Cubic Fe2Cd3Ge from first principles

The starting structure is that of Ni2Zn3Ge (Fd-3m), with Ni replaced by Fe, and Zn replaced by Cd.

Method
VASP relaxed the atoms and the lattice in PBE, with PBE PAW potentials (Fe_pv, Ge_d, Cd), a 520 eV cutoff, Gaussian smearing of 0.1 eV and 4×4×4 k-points along the computed cell's own vectors. The spins are collinear and spin–orbit coupling is left out, so no moment has an orbital part. An atom's moment is the part within a sphere round it, so the atoms' moments needn't add up to the cell's. In a test, such moments on V to Ni lay typically 0.2 to 0.4 μB from measured ordered moments. In a test, a search of spin orders like the one below ended with antiparallel spins for three in four known antiferromagnets, and with parallel ones for seven in eight ferromagnets.

Computing times, on virtual CPUs of a shared Intel Xeon server
Method | k-points | Work | Runs | Total CPU time
PBE (VASP) | 4×4×4 | 1 cell of 24 atoms, relaxed | 8 | 3.9 h
A total includes any relaxation, mostly from another method's geometry, and further runs for band edges, spin states, other properties or references, whose cells and meshes can differ.

The PBE formation energy is against the pure elements, each relaxed by the same method, and has no fitted corrections. In a test on known compounds, such values lay typically 0.05 eV per atom from measured enthalpies, and over 0.18 in one case of ten.

Structure
The crystal is cubic (Fd-3m). Its 24-atom cell in JSON:
{"lattice_angstrom": [[0.0, 5.9203, 5.9203], [5.9203, 0.0, 5.9203], [5.9203, 5.9203, 0.0]], "species": ["Fe", "Fe", "Fe", "Fe", "Fe", "Fe", "Fe", "Fe", "Ge", "Ge", "Ge", "Ge", "Cd", "Cd", "Cd", "Cd", "Cd", "Cd", "Cd", "Cd", "Cd", "Cd", "Cd", "Cd"], "fractional": [[0.3243, 0.3243, 0.3243], [0.2229, 0.9257, 0.9257], [0.9257, 0.2229, 0.9257], [0.9257, 0.9257, 0.2229], [0.3243, 0.0271, 0.3243], [0.3243, 0.3243, 0.0271], [0.0271, 0.3243, 0.3243], [0.9257, 0.9257, 0.9257], [0.125, 0.125, 0.125], [0.625, 0.125, 0.125], [0.125, 0.625, 0.125], [0.125, 0.125, 0.625], [0.686, 0.314, 0.686], [0.936, 0.564, 0.564], [0.564, 0.936, 0.936], [0.936, 0.564, 0.936], [0.564, 0.564, 0.936], [0.936, 0.936, 0.564], [0.686, 0.686, 0.314], [0.314, 0.686, 0.686], [0.686, 0.314, 0.314], [0.314, 0.314, 0.686], [0.564, 0.936, 0.564], [0.314, 0.686, 0.314]]}

Spin moments in μB, in the same order of atoms:
PBE: 2.34 −2.34 −2.34 −2.34 2.34 2.34 2.34 −2.34 0.00 0.00 0.00 0.00 −0.01 0.01 0.01 0.01 0.01 0.01 −0.01 −0.01 −0.01 −0.01 0.01 −0.01

Results
Net spin moment of the 24-atom cell: PBE gives 0.00 μB
Formation energy: PBE gives 0.072 eV/atom
Volume: PBE gives 17.29 Å³ per atom

In PBE the state given has antiparallel spins that cancel, and no gap or one of under 0.1 eV. Its spins started with sizes of 3 μB on Fe. The crystal was first relaxed from a start with parallel spins, and two other patterns of signs were then tried at that geometry. The lower lay 11 meV per atom of Fe below the first state, so it was relaxed in its turn and is the one given. The first had parallel spins, with a net moment of 17.11 μB for this cell. An order that wasn't tried may lie lower. The relaxation kept the symmetry of the atoms and their starting spins. Any distortions of under 0.02 Å were then averaged out.

As the formation energy is positive, the crystal is unstable against its elements in this method.